Computed properties of Mg2PbZnTe4 (Cm)

This crystal was built from Cd3ZnTe4 (Cm; itself made from CdTe by substitution) by replacing 66.7% of the Cd by Mg in an ordered pattern, then replacing Cd by Pb.

Structure relaxed by PBEsol in the program GPAW. Also run on that structure: G0W0@HSE06 (VASP). Relaxed separately: the machine-learned potential PET-OMAD-S.

Computing times, on virtual CPUs of a shared AMD EPYC server
Method | k-points | One run
PBEsol (GPAW) | 6×4×6 | 2.8 min on 6 CPUs
r2SCAN (VASP) | 6×4×6 | not given
MGGAC (VASP) | 6×4×6 | not given
DSH (VASP) | 4×2×4 | not given
HSE06 (VASP) | 4×2×4 | not given
G0W0@HSE06 (VASP) | 2×2×2 | not given
evGW@r2SCAN (VASP) | 2×2×2 | not given
PET-OMAD-S | n/a | under 1 s on 1 CPU
One run is the wall time to compute the 8-atom cell from scratch, at fixed geometry with those k-points, plus any analysis of its bands, orbitals and charges, which differs between methods. One run of DSH (VASP) leaves out the run for its permittivity. Semilocal runs correct the energies, forces and stresses of HSE06 (VASP) for a coarse k-mesh, and a single run's time leaves them out.

An atom moved by 0.8 Å as the cell relaxed, so its bonds may not be those that it was built with. The cell's proportions changed by 26% as it relaxed. The G0W0@HSE06 k-mesh misses a band edge, which was reached by a step of 0.09 eV along the PBEsol bands. Spin-orbit coupling is left out of the properties listed below, though the crystal holds Pb and Te.

{"space_group": "Cm (No. 8)", "abc_angstrom": [16.003, 4.511, 7.376], "angles": [90, 105.52, 90], "sites": [["Zn", "2a", 0.2309, 0, 0.9321], ["Pb", "2a", 0.0272, 0, 0.2583], ["Mg", "2a", 0.7714, 0, 0.439], ["Mg", "2a", 0.491, 0, 0.8174], ["Te", "2a", 0.2081, 0, 0.5722], ["Te", "2a", 0.9521, 0, 0.5915], ["Te", "2a", 0.6692, 0, 0.0484], ["Te", "2a", 0.4002, 0, 0.0911]]}

Property | PBEsol | G0W0@HSE06 | PET-OMAD-S
Band gap (eV) | 1.05 | 1.85 | n/a
Formation energy (eV/atom) | −0.509 | n/a | −0.513
Volume per atom (Å³) | 32.07 | n/a | 32.32
Bulk modulus (GPa) | n/a | n/a | 25

In PBEsol the gap is indirect; the valence edge is mainly Te p. evGW@r2SCAN tends to overestimate gaps. The self-consistent evGW@r2SCAN in the program VASP gives a band gap of 1.84 eV.

At 0 K, PET-OMAD-S finds no imaginary vibration in a supercell of 32 atoms.